Relaxed structures: Pt5Al3

In Pt5Al3, one Pt atom in 20 (next to 5 Al and 7 Pt) was replaced by Ni, Pd or Au. All runs used one cell of 32 atoms, in which the atoms and the lattice relaxed.

Pt5Al3 (Pbam), relaxed in r2SCAN+rVV10:
{"group": "Pbam", "cell": {"a": 5.411, "b": 10.754, "c": 3.959}, "sites": [["Al", "2c", 0, 0.5, 0], ["Al", "4h", 0.1848, 0.8608, 0.5], ["Pt", "2a", 0, 0, 0], ["Pt", "4g", 0.0681, 0.2678, 0], ["Pt", "4h", 0.208, 0.6077, 0.5]]}

Ni substituting for Pt (next to 5 Al and 7 Pt) in Pt5Al3 (Pbam), 1 in 20, relaxed in r2SCAN:
32
Lattice="-5.3893 0.0078 -3.9723 5.3893 -0.0078 -3.9723 0.0156 -10.7445 0" pbc="T T T"
Pt 1.579 -9.555 -5.965
Al 1.701 -6.891 -5.995
Pt -1.046 -6.558 -5.993
Pt 1.123 -4.229 -5.959
Al -1.695 -3.879 -5.978
Al 0.986 -1.49 -5.976
Pt -1.579 -1.142 -5.957
Al -0.979 -9.224 -5.94
Al -2.69 -10.708 -3.972
Al 2.703 -10.74 -3.972
Pt 5.37 -10.679 -3.972
Pt 3.137 -8.268 -3.972
Pt -2.403 -8.171 -3.972
Ni -5.042 -7.925 -3.972
Pt 0.377 -7.885 -3.972
Al -5.344 -5.411 -3.972
Al 0.026 -5.397 -3.972
Pt 2.708 -5.404 -3.972
Pt -2.646 -5.346 -3.972
Pt -0.388 -2.913 -3.972
Pt 5.018 -2.891 -3.972
Pt -3.074 -2.472 -3.972
Pt 2.31 -2.49 -3.972
Pt 0.021 -0.019 -3.972
Pt 1.579 -9.555 -1.979
Al -0.979 -9.224 -2.005
Pt -1.046 -6.558 -1.951
Pt 1.123 -4.229 -1.986
Al -1.695 -3.879 -1.967
Al 0.986 -1.49 -1.968
Pt -1.579 -1.142 -1.988
Al 1.701 -6.891 -1.95

Ni substituting for Pt (next to 5 Al and 7 Pt) in Pt5Al3 (Pbam), 1 in 20, relaxed in PBEsol:
32
Lattice="-5.3762 0.0096 -3.9574 5.3762 -0.0096 -3.9574 0.019 -10.712 0" pbc="T T T"
Al 1.687 -6.873 -5.973
Pt -1.055 -6.54 -5.967
Al -1.681 -3.864 -5.954
Al 0.996 -1.487 -5.952
Pt 1.578 -9.527 -5.942
Al -0.979 -9.195 -5.922
Pt 1.124 -4.212 -5.937
Pt -1.569 -1.145 -5.935
Al -2.678 -10.68 -3.957
Al 2.7 -10.71 -3.957
Pt 5.361 -10.648 -3.957
Pt 3.116 -8.228 -3.957
Pt -2.402 -8.139 -3.957
Ni -5.037 -7.904 -3.957
Pt 0.366 -7.873 -3.957
Al -5.338 -5.39 -3.957
Al 0.021 -5.377 -3.957
Pt 2.696 -5.391 -3.957
Pt -2.644 -5.33 -3.957
Pt -0.364 -2.88 -3.957
Pt 5.027 -2.863 -3.957
Pt -3.045 -2.485 -3.957
Pt 2.326 -2.506 -3.957
Pt 0.018 -0.014 -3.957
Pt 1.578 -9.527 -1.973
Al -0.979 -9.195 -1.992
Pt 1.124 -4.212 -1.978
Al -1.681 -3.864 -1.96
Al 0.996 -1.487 -1.962
Pt -1.569 -1.145 -1.98
Al 1.687 -6.873 -1.942
Pt -1.055 -6.54 -1.947

Ni substituting for Pt (next to 5 Al and 7 Pt) in Pt5Al3 (Pbam), 1 in 20, relaxed in r2SCAN+rVV10:
32
Lattice="-5.3739 0.0073 -3.9611 5.3739 -0.0073 -3.9611 0.0145 -10.7082 0" pbc="T T T"
Al 1.69 -6.866 -5.979
Pt -1.046 -6.536 -5.976
Al -1.686 -3.868 -5.961
Al 0.989 -1.483 -5.959
Pt 1.574 -9.522 -5.948
Al -0.981 -9.195 -5.924
Pt 1.12 -4.212 -5.942
Pt -1.575 -1.141 -5.94
Al -2.683 -10.674 -3.961
Al 2.694 -10.704 -3.961
Pt 5.354 -10.643 -3.961
Pt 3.123 -8.235 -3.961
Pt -2.399 -8.141 -3.961
Ni -5.031 -7.902 -3.961
Pt 0.372 -7.862 -3.961
Al -5.33 -5.393 -3.961
Al 0.025 -5.378 -3.961
Pt 2.698 -5.386 -3.961
Pt -2.639 -5.327 -3.961
Pt -0.382 -2.895 -3.961
Pt 5.009 -2.874 -3.961
Pt -3.06 -2.471 -3.961
Pt 2.309 -2.489 -3.961
Pt 0.02 -0.019 -3.961
Pt 1.574 -9.522 -1.974
Al -0.981 -9.195 -1.999
Pt 1.12 -4.212 -1.98
Al -1.686 -3.868 -1.961
Al 0.989 -1.483 -1.963
Pt -1.575 -1.141 -1.982
Al 1.69 -6.866 -1.944
Pt -1.046 -6.536 -1.946

Ni substituting for Pt (next to 5 Al and 7 Pt) in Pt5Al3 (Pbam), 1 in 20, relaxed in HSE06:
32
Lattice="-5.3892 0.0202 -3.9648 5.3892 -0.0202 -3.9648 0.0403 -10.7132 0" pbc="T T T"
Pt 1.614 -9.538 -5.952
Al 1.738 -6.89 -5.985
Pt -1.029 -6.527 -5.975
Al -1.712 -3.847 -5.967
Al 0.968 -1.503 -5.963
Al -0.929 -9.18 -5.938
Pt 1.118 -4.229 -5.948
Pt -1.584 -1.132 -5.945
Al -2.663 -10.669 -3.965
Al 2.732 -10.715 -3.965
Pt 5.4 -10.669 -3.965
Pt 3.164 -8.248 -3.965
Pt -2.363 -8.143 -3.965
Ni -5.009 -7.876 -3.965
Pt 0.408 -7.86 -3.965
Al -5.339 -5.387 -3.965
Al 0.037 -5.381 -3.965
Pt 2.722 -5.392 -3.965
Pt -2.639 -5.32 -3.965
Pt -0.394 -2.906 -3.965
Pt 5.015 -2.897 -3.965
Pt -3.081 -2.458 -3.965
Pt 2.305 -2.493 -3.965
Pt 0.022 -0.02 -3.965
Pt 1.614 -9.538 -1.977
Al -0.929 -9.18 -1.991
Pt -1.029 -6.527 -1.955
Pt 1.118 -4.229 -1.982
Al -1.712 -3.847 -1.963
Al 0.968 -1.503 -1.967
Pt -1.584 -1.132 -1.984
Al 1.738 -6.89 -1.944

Pd substituting for Pt (next to 5 Al and 7 Pt) in Pt5Al3 (Pbam), 1 in 20, relaxed in r2SCAN:
32
Lattice="-5.4234 0.0117 -3.9741 5.4234 -0.0117 -3.9741 0.0231 -10.7705 0" pbc="T T T"
Pt 1.607 -9.608 -5.96
Al -0.971 -9.266 -5.956
Al 1.749 -6.899 -5.954
Pt -1.096 -6.537 -5.963
Pt 1.127 -4.23 -5.957
Al -1.713 -3.882 -5.96
Al 0.996 -1.501 -5.967
Pt -1.587 -1.156 -5.959
Al -2.704 -10.763 -3.974
Pt 5.424 -10.754 -3.974
Pt -2.303 -8.27 -3.974
Pt 3.13 -8.295 -3.974
Pd -5.014 -7.864 -3.974
Pt 0.41 -7.871 -3.974
Pt -2.743 -5.408 -3.974
Al 0.001 -5.381 -3.974
Pt 2.719 -5.403 -3.974
Al 5.418 -5.386 -3.974
Pt -0.371 -2.889 -3.974
Pt 5.059 -2.888 -3.974
Pt -3.079 -2.502 -3.974
Pt 2.342 -2.51 -3.974
Pt 0 0.001 -3.974
Al 2.705 -0.011 -3.974
Pt 1.607 -9.608 -1.988
Al -0.971 -9.266 -1.993
Al 1.749 -6.899 -1.994
Pt -1.096 -6.537 -1.985
Pt 1.127 -4.23 -1.991
Al -1.713 -3.882 -1.988
Al 0.996 -1.501 -1.981
Pt -1.587 -1.156 -1.989

Pd substituting for Pt (next to 5 Al and 7 Pt) in Pt5Al3 (Pbam), 1 in 20, relaxed in PBEsol:
32
Lattice="-5.4095 0.0107 -3.9586 5.4095 -0.0107 -3.9586 0.0212 -10.7383 0" pbc="T T T"
Pt 1.597 -9.575 -5.937
Al -0.981 -9.235 -5.936
Al 1.728 -6.88 -5.935
Pt -1.101 -6.523 -5.94
Pt 1.129 -4.214 -5.935
Al -1.698 -3.869 -5.937
Al 1.005 -1.498 -5.942
Pt -1.577 -1.157 -5.936
Al -2.694 -10.729 -3.959
Pt 5.415 -10.728 -3.959
Pt -2.325 -8.223 -3.959
Pt 3.095 -8.247 -3.959
Pd -5.029 -7.865 -3.959
Pt 0.383 -7.869 -3.959
Pt -2.726 -5.382 -3.959
Al 0.003 -5.368 -3.959
Pt 2.712 -5.384 -3.959
Al 5.407 -5.375 -3.959
Pt -0.351 -2.863 -3.959
Pt 5.063 -2.865 -3.959
Pt -3.054 -2.509 -3.959
Pt 2.354 -2.518 -3.959
Pt 0 0.001 -3.959
Al 2.702 -0.008 -3.959
Pt 1.597 -9.575 -1.98
Al -0.981 -9.235 -1.981
Al 1.728 -6.88 -1.982
Pt -1.101 -6.523 -1.978
Pt 1.129 -4.214 -1.983
Al -1.698 -3.869 -1.98
Al 1.005 -1.498 -1.975
Pt -1.577 -1.157 -1.981

Pd substituting for Pt (next to 5 Al and 7 Pt) in Pt5Al3 (Pbam), 1 in 20, relaxed in r2SCAN+rVV10:
32
Lattice="-5.4078 0.0109 -3.9632 5.4078 -0.0109 -3.9632 0.0216 -10.7348 0" pbc="T T T"
Al 0.998 -1.494 -5.95
Pt 1.601 -9.574 -5.944
Al -0.975 -9.237 -5.94
Al 1.737 -6.874 -5.939
Pt -1.094 -6.518 -5.947
Pt 1.123 -4.215 -5.941
Al -1.703 -3.871 -5.944
Pt -1.583 -1.153 -5.942
Al -2.697 -10.727 -3.963
Pt 5.408 -10.719 -3.963
Pt 3.115 -8.261 -3.963
Pt -2.304 -8.236 -3.963
Pt 0.402 -7.851 -3.963
Pd -5.006 -7.846 -3.963
Pt -2.732 -5.387 -3.963
Al 0.001 -5.364 -3.963
Pt 2.71 -5.385 -3.963
Al 5.403 -5.369 -3.963
Pt -0.366 -2.873 -3.963
Pt 5.048 -2.873 -3.963
Pt -3.066 -2.499 -3.963
Pt 2.34 -2.507 -3.963
Pt 0 0.001 -3.963
Al 2.697 -0.011 -3.963
Pt 1.601 -9.574 -1.982
Al -0.975 -9.237 -1.987
Al 1.737 -6.874 -1.987
Pt -1.094 -6.518 -1.98
Pt 1.123 -4.215 -1.986
Al -1.703 -3.871 -1.982
Al 0.998 -1.494 -1.976
Pt -1.583 -1.153 -1.984

Pd substituting for Pt (next to 5 Al and 7 Pt) in Pt5Al3 (Pbam), 1 in 20, relaxed in HSE06:
32
Lattice="-5.4241 0.0202 -3.9667 5.4241 -0.0202 -3.9667 0.0401 -10.7399 0" pbc="T T T"
Al 0.978 -1.511 -5.956
Pt 1.633 -9.591 -5.949
Al -0.93 -9.223 -5.946
Al 1.785 -6.898 -5.944
Pt -1.081 -6.509 -5.949
Pt 1.12 -4.227 -5.946
Al -1.73 -3.854 -5.95
Pt -1.593 -1.147 -5.947
Pt 0.035 -10.733 -3.967
Pt 5.436 -10.725 -3.967
Pt 3.158 -8.282 -3.967
Pt -2.274 -8.247 -3.967
Pd -4.986 -7.818 -3.967
Pt 0.437 -7.842 -3.967
Pt -2.742 -5.39 -3.967
Al 0.004 -5.362 -3.967
Pt 2.721 -5.398 -3.967
Al 5.418 -5.376 -3.967
Pt -0.372 -2.876 -3.967
Pt 5.06 -2.883 -3.967
Pt -3.081 -2.497 -3.967
Pt 2.341 -2.516 -3.967
Al -2.73 0.009 -3.967
Al 2.704 -0.021 -3.967
Pt 1.633 -9.591 -1.985
Al -0.93 -9.223 -1.987
Al 1.785 -6.898 -1.989
Pt -1.081 -6.509 -1.985
Pt 1.12 -4.227 -1.987
Al -1.73 -3.854 -1.984
Al 0.978 -1.511 -1.978
Pt -1.593 -1.147 -1.986

Au substituting for Pt (next to 5 Al and 7 Pt) in Pt5Al3 (Pbam), 1 in 20, relaxed in r2SCAN:
32
Lattice="-5.4326 0.0068 -3.9803 5.4326 -0.0068 -3.9803 0.0135 -10.814 0" pbc="T T T"
Pt 1.598 -9.671 -5.959
Pt -1.087 -6.541 -5.968
Pt 1.137 -4.251 -5.964
Al -1.716 -3.886 -5.962
Al 0.993 -1.514 -5.985
Pt -1.589 -1.165 -5.964
Al -1.019 -9.338 -5.923
Al 1.781 -6.902 -5.911
Pt 5.408 -10.797 -3.98
Pt -2.35 -8.282 -3.98
Pt 3.098 -8.333 -3.98
Au -5.062 -7.922 -3.98
Pt 0.372 -7.921 -3.98
Pt -2.736 -5.418 -3.98
Al 0.021 -5.411 -3.98
Pt 2.762 -5.38 -3.98
Pt -0.38 -2.926 -3.98
Pt 5.061 -2.893 -3.98
Pt -3.09 -2.506 -3.98
Pt 2.332 -2.495 -3.98
Al -2.734 0.003 -3.98
Pt 0.013 -0.031 -3.98
Al 2.717 -0.014 -3.98
Pt 1.598 -9.671 -2.001
Al -1.019 -9.338 -2.038
Al 1.781 -6.902 -2.049
Pt -1.087 -6.541 -1.993
Pt 1.137 -4.251 -1.997
Al -1.716 -3.886 -1.999
Al 0.993 -1.514 -1.976
Pt -1.589 -1.165 -1.996
Al 0.007 -5.355 0

Au substituting for Pt (next to 5 Al and 7 Pt) in Pt5Al3 (Pbam), 1 in 20, relaxed in PBEsol:
32
Lattice="-5.4158 0.0079 -3.9667 5.4158 -0.0079 -3.9667 0.0158 -10.778 0" pbc="T T T"
Al 1.002 -1.511 -5.962
Pt 1.592 -9.634 -5.938
Al -1.022 -9.301 -5.905
Al 1.761 -6.883 -5.898
Pt -1.089 -6.525 -5.947
Pt 1.138 -4.233 -5.944
Al -1.699 -3.871 -5.943
Pt -1.578 -1.165 -5.944
Pt 5.398 -10.766 -3.967
Pt 3.073 -8.286 -3.967
Pt -2.36 -8.235 -3.967
Au -5.062 -7.912 -3.967
Pt 0.355 -7.913 -3.967
Pt -2.721 -5.393 -3.967
Al 0.02 -5.392 -3.967
Pt 2.75 -5.369 -3.967
Pt -0.358 -2.896 -3.967
Pt 5.064 -2.868 -3.967
Pt -3.061 -2.514 -3.967
Pt 2.345 -2.507 -3.967
Al -2.724 0.004 -3.967
Pt 0.01 -0.027 -3.967
Al 2.71 -0.015 -3.967
Pt 1.592 -9.634 -1.996
Al -1.022 -9.301 -2.028
Al 1.761 -6.883 -2.036
Pt -1.089 -6.525 -1.987
Pt 1.138 -4.233 -1.99
Al -1.699 -3.871 -1.99
Al 1.002 -1.511 -1.971
Pt -1.578 -1.165 -1.989
Al 0.007 -5.341 0

Au substituting for Pt (next to 5 Al and 7 Pt) in Pt5Al3 (Pbam), 1 in 20, relaxed in r2SCAN+rVV10:
32
Lattice="-5.416 0.0073 -3.9695 5.416 -0.0073 -3.9695 0.0146 -10.7758 0" pbc="T T T"
Pt -1.084 -6.521 -5.952
Al 0.996 -1.507 -5.968
Pt 1.594 -9.634 -5.943
Al -1.02 -9.304 -5.908
Al 1.768 -6.877 -5.899
Pt 1.134 -4.235 -5.948
Al -1.705 -3.874 -5.947
Pt -1.583 -1.162 -5.948
Pt 5.395 -10.761 -3.97
Pt 3.084 -8.296 -3.97
Pt -2.348 -8.245 -3.97
Au -5.051 -7.9 -3.97
Pt 0.366 -7.901 -3.97
Pt -2.723 -5.394 -3.97
Al 0.022 -5.392 -3.97
Pt 2.753 -5.364 -3.97
Pt -0.373 -2.909 -3.97
Pt 5.05 -2.879 -3.97
Pt -3.075 -2.502 -3.97
Pt 2.33 -2.493 -3.97
Al -2.724 0.004 -3.97
Pt 0.013 -0.03 -3.97
Al 2.709 -0.013 -3.97
Pt 1.594 -9.634 -1.996
Al -1.02 -9.304 -2.031
Al 1.768 -6.877 -2.04
Pt -1.084 -6.521 -1.987
Pt 1.134 -4.235 -1.991
Al -1.705 -3.874 -1.992
Al 0.996 -1.507 -1.971
Pt -1.583 -1.162 -1.991
Al 0.008 -5.339 0

Au substituting for Pt (next to 5 Al and 7 Pt) in Pt5Al3 (Pbam), 1 in 20, relaxed in HSE06:
32
Lattice="-5.4361 0.014 -3.9707 5.4361 -0.014 -3.9707 0.0279 -10.7843 0" pbc="T T T"
Pt -1.073 -6.518 -5.955
Al 0.974 -1.524 -5.972
Pt 1.618 -9.649 -5.945
Al -0.987 -9.301 -5.903
Al 1.814 -6.897 -5.894
Pt 1.135 -4.248 -5.949
Al -1.735 -3.858 -5.948
Pt -1.594 -1.154 -5.949
Pt 5.425 -10.773 -3.971
Pt -2.335 -8.253 -3.971
Pt 3.119 -8.316 -3.971
Au -5.048 -7.895 -3.971
Pt 0.389 -7.898 -3.971
Pt -2.729 -5.397 -3.971
Al 0.026 -5.398 -3.971
Pt 2.772 -5.367 -3.971
Al 5.448 -5.351 -3.971
Pt -0.383 -2.922 -3.971
Pt 5.062 -2.891 -3.971
Pt -3.095 -2.496 -3.971
Pt 2.33 -2.491 -3.971
Al -2.736 0.007 -3.971
Pt 0.019 -0.034 -3.971
Al 2.72 -0.018 -3.971
Pt 1.618 -9.649 -1.996
Al -0.987 -9.301 -2.038
Al 1.814 -6.897 -2.048
Pt -1.073 -6.518 -1.986
Pt 1.135 -4.248 -1.992
Al -1.735 -3.858 -1.994
Al 0.974 -1.524 -1.97
Pt -1.594 -1.154 -1.993
